Relaxed structures: SrPbZr2O6

In SrPbZr2O6, every Pb atom was replaced by Ca, Sn or Ba. Each began in the structure of SrPbZr2O6, and the atoms and the lattice relaxed within its symmetry.

SrCaZr2O6 (Pmm2), unstable to distortion according to a learned potential, relaxed in PBEsol (VASP):
{"group": "Pmm2", "cell": {"a": 4.085, "b": 8.174, "c": 4.232}, "sites": [["Ca", "1a", 0, 0, 0.824], ["O", "1c", 0.5, 0, 0.5325], ["O", "1d", 0.5, 0.5, 0.4985], ["O", "2g", 0, 0.242, 0.5137], ["O", "2h", 0.5, 0.2585, 0.9744], ["Sr", "1b", 0, 0.5, 0.9014], ["Zr", "2h", 0.5, 0.2496, 0.4435]]}

SrSnZr2O6 (Pmm2), unstable to distortion according to a learned potential, relaxed in PBEsol (VASP):
{"group": "Pmm2", "cell": {"a": 4.074, "b": 8.237, "c": 4.243}, "sites": [["O", "1c", 0.5, 0, 0.5467], ["O", "1d", 0.5, 0.5, 0.4849], ["O", "2g", 0, 0.2359, 0.5214], ["O", "2h", 0.5, 0.2796, 0.9732], ["Sn", "1a", 0, 0, 0.8245], ["Sr", "1b", 0, 0.5, 0.9039], ["Zr", "2h", 0.5, 0.2524, 0.4352]]}

SrBaZr2O6 (Pmm2), unstable to distortion according to a learned potential, relaxed in PBEsol (VASP):
{"group": "Pmm2", "cell": {"a": 4.16, "b": 8.315, "c": 4.174}, "sites": [["Ba", "1a", 0, 0, 0.9547], ["O", "1c", 0.5, 0, 0.4687], ["O", "1d", 0.5, 0.5, 0.4884], ["O", "2g", 0, 0.2568, 0.475], ["O", "2h", 0.5, 0.2555, 0.9647], ["Sr", "1b", 0, 0.5, 0.9172], ["Zr", "2h", 0.5, 0.253, 0.4555]]}
